Tetragonal Co2Ag2Cu from first principles

The starting structure is that of Ag (Fm-3m), with 2/5 of the Ag replaced by Co and 1/5 of the Ag replaced by Cu in one ordered arrangement.

How was it computed?
The DFT code relaxed the cell in PBEsol, with the DFT code's soft PAW datasets, plane waves to 420 eV, Gaussian smearing of 0.1 eV. That geometry also served for the hybrid HSE06. A copy was also relaxed with the machine-learned potential PET-OMat-S and r2SCAN.

Computing times, on virtual CPUs of a shared Intel Xeon server
Method | k-points | One run
PBEsol | 13×13×13 | 2.1 min on 2 CPUs
r2SCAN | 13×13×13 | 82 s on 2 CPUs
HSE06 | 11×11×11 | 2.8 min on 16 CPUs
HSE03 | 11×11×11 | 2.3 min on 16 CPUs
PET-OMat-S | n/a | under 1 s on 1 CPU
PBEsol+DMFT (w2dynamics) | 14×14×14 | not given
One run is the wall time to compute the 5-atom cell from scratch, at fixed geometry with those k-points, plus any analysis of its bands, orbitals and charges, which differs between methods. DMFT's k-points and times are for primitive cells, which can have fewer atoms, and one run covers its bands and all the iterations of its loop.

HSE06 tends to make a metal's bands too wide and its moments too large, so a GGA is often nearer to measurement. The density of states is a broadened average over interpolated bands, and can be 20% or more from the value at the Fermi level itself. Bulk Co2Ag2Cu was computed with parallel spins. At its relaxed geometry under PBEsol, one antiparallel start ends within 15 meV per magnetic atom, so the true order is left open.

Where are the atoms?
The crystal is tetragonal (I4mm). Its primitive cell in POSCAR format:
Co2Ag2Cu
1.0
0 -2.721 0
-2.721 0 0
1.3605 -1.3605 -8.8968
Co Cu Ag
2 1 2
Direct
0.7796 0.2204 0.4409
0.2054 0.7946 0.5893
0.616 0.384 0.768
0.0106 0.9894 0.9789
0.3885 0.6115 0.2229

What does the calculation predict?
Formation energy (eV/atom): PBEsol gives 0.173, PET-OMat-S gives 0.165, r2SCAN gives 0.154
Spin moment per atom (μB): PBEsol gives 0.64, HSE06 gives 0.81, r2SCAN gives 0.75
Volume per atom (Å³): PBEsol gives 13.17, PET-OMat-S gives 13.88, r2SCAN gives 13.71
Bulk modulus (GPa): PET-OMat-S gives 119
Density of states at E_F (states/eV per atom): PBEsol gives 0.58, HSE06 gives 0.22, r2SCAN gives 0.46

It has no band gap in PBEsol, and the states at the Fermi level are mainly Co d. It has none in HSE06 or HSE03 either. Dynamical mean-field theory (PBEsol+DMFT in w2dynamics; U = 7.3 eV and J = 0.88 eV on Co d) describes the paramagnet at 600 K. Such results depend on U and J. The paramagnet is a metal whose quasiparticles are damped, so its mass enhancement is rough. It has a mass enhancement of 3.3 and unscreened d moments of up to 1.1 μB.

What is known of its stability?
At 0 K, PET-OMat-S finds no imaginary vibration in a supercell of 80 atoms. In PBEsol it is unstable against its elements.